Crystal record: Cu2CdSiSe4 (I-4)

The starting structure is that of CuInSe2 (I-42d), with In replaced by equal parts of Cd and Si in one ordered arrangement.

How was it computed?
Structure relaxed by PBEsol in the program VASP. Also run on that structure: rSCAN (GPAW). Relaxed separately: the machine-learned potential PET-MAD-S 1.6.

Computing times, on virtual CPUs of a shared server
Method | k-points | One run
PBEsol (VASP) | 7×7×7 | not given
rSCAN (GPAW) | 7×7×7 | 12 min on 2 CPUs
PET-MAD-S 1.6 | n/a | under 1 s on 1 CPU
One run is the wall time to compute the 8-atom cell from scratch, at fixed geometry with those k-points, plus any analysis of its bands, orbitals and charges, which differs between methods.

Where are the atoms?
The crystal is tetragonal (I-4). Its primitive cell in POSCAR format:
Cu2CdSiSe4
1.0
5.6211 2.8037 -2.8037
5.6211 -2.8037 2.8037
-5.6211 -2.8037 -2.8037
Si Cu Se Cd
1 2 4 1
Direct
0.5 0.5 0
0 0 0
0.25 0.75 0.5
0.6087 0.1239 0.9627
0.1612 0.6459 0.0373
0.3541 0.3913 0.5152
0.8761 0.8388 0.4848
0.75 0.25 0.5

Cd has 4 Se at 2.62 Å; Cu has 4 Se at 2.38 to 2.42 Å; Si has 4 Se at 2.32 Å.

What is known of its stability?
At 0 K, PET-MAD-S 1.6 finds no imaginary vibration in a supercell of 64 atoms.

What does the calculation predict?
Band gap (eV): PBEsol gives 0.43, rSCAN gives 0.85
Formation energy (eV/atom): PBEsol gives −0.349, PET-MAD-S 1.6 gives −0.458
Volume per atom (Å³): PBEsol gives 22.09, PET-MAD-S 1.6 gives 22.52
Bulk modulus (GPa): PET-MAD-S 1.6 gives 63
Harmonic-mean electron mass (m_e): PBEsol gives 0.065
Harmonic-mean hole mass (m_e): PBEsol gives 0.16

In PBEsol the gap is direct; the valence edge is mainly Cu d and Se p.